Relaxed structures: TiCrCl6

Sheets with different numbers of (001) layers were taken from layered TiCrCl6, stacked as in the bulk. Indices refer to the conventional cell of the ordered crystal (C2). Each sheet stands free in vacuum, and its atoms and in-plane lattice relaxed.

A sheet of TiCrCl6 (C2), 1 layer, spin-polarized, relaxed in rev-vdW-DF2 (VASP):
8
Lattice="6.0982 -0.0034 0 -3.0461 5.283 0 0 0 15.7362" pbc="T T F"
Cl 4.929 1.743 6.508
Cl 2.099 3.683 6.508
Cl -0.904 5.167 6.508
Cr 4.072 0.009 7.868
Ti -2.024 3.533 7.868
Cl 3.218 1.744 9.229
Cl -0.049 3.685 9.229
Cl 2.956 5.165 9.229

A sheet of TiCrCl6 (C2), 2 layers, spin-polarized, relaxed in rev-vdW-DF2 (VASP):
16
Lattice="6.0893 -0.0014 0 -3.04 5.2762 0 0 0 21.4935" pbc="T T F"
Cl 4.925 1.743 6.483
Cl 2.097 3.679 6.481
Cl -0.904 5.164 6.483
Cr 4.066 0.01 7.843
Ti -2.021 3.528 7.845
Cl 3.199 1.741 9.198
Cl -0.041 3.666 9.195
Cl 2.955 5.164 9.211
Cl 3.934 0.009 12.299
Cl 1.092 1.941 12.282
Cl -1.909 3.44 12.295
Ti 3.066 1.793 13.649
Cr 0.024 3.552 13.651
Cl 2.206 0.009 15.01
Cl -1.05 1.943 15.01
Cl 1.951 3.426 15.013
